SnGe3Te2Se2 (R3m)

SnGe3Te2Se2 was built from SnGe3Te4 (Cm; itself made from GeTe by substitution) by making a 2 + 2 superlattice of Te and Se (001) planes ({0001} on the underlying hexagonal axes).

We optimised the atoms and lattice with plane-wave PBEsol in VASP, keeping the symmetry. For comparison we relaxed it with the machine-learned potential PET-OMat-S and r2SCAN (VASP).

Computing times, on virtual CPUs of a shared server
Method | k-points | One run
PBEsol (VASP) | 7×7×7 | 2.6 min on 2 CPUs
r2SCAN (VASP) | 7×7×7 | 4.6 min on 1 CPU
G0W0@PBEsol (VASP) | 3×3×3 | 28 min on 16 CPUs
PET-OMat-S | n/a | under 1 s on 1 CPU
One run is the wall time to compute the 8-atom cell from scratch, at fixed geometry with those k-points, plus any analysis of its bands, orbitals and charges, which differs between methods.

Spin-orbit coupling is left out of the properties listed below, though the crystal holds Te. In r2SCAN, the valence edge lies off the points of symmetry and was only roughly located, which at times puts the hole mass 10% or more off.

The crystal is trigonal (R3m). Its primitive cell in extended XYZ format, in Å:
8
Lattice="4.1106 0 0 -2.0553 3.5598 -0.0203 2.0553 -1.1083 13.7615" pbc="T T T"
Ge 2.055 3.46 0.041
Ge 0 2.292 3.151
Ge 4.111 -0.041 10.288
Sn 2.055 1.124 6.506
Se 2.055 1.097 1.849
Se 4.111 -0.071 4.963
Te 0 2.323 8.732
Te 2.055 1.157 12.259

Sn has 3 Se at 2.83 and 3 Te at 3.26 Å.

Property | PBEsol | PET-OMat-S | r2SCAN
Band gap (eV) | 0.33 | n/a | 0.56
Formation energy (eV/atom) | −0.208 | −0.203 | −0.150
Volume per atom (Å³) | 25.16 | 27.34 | 26.82
Bulk modulus (GPa) | n/a | 31 | n/a
Harmonic-mean electron mass (m_e) | n/a | n/a | 0.261
Harmonic-mean hole mass (m_e) | n/a | n/a | 0.23

In PBEsol the gap is nearly direct.

At 0 K, PET-OMat-S finds no imaginary vibration in a supercell of 32 atoms.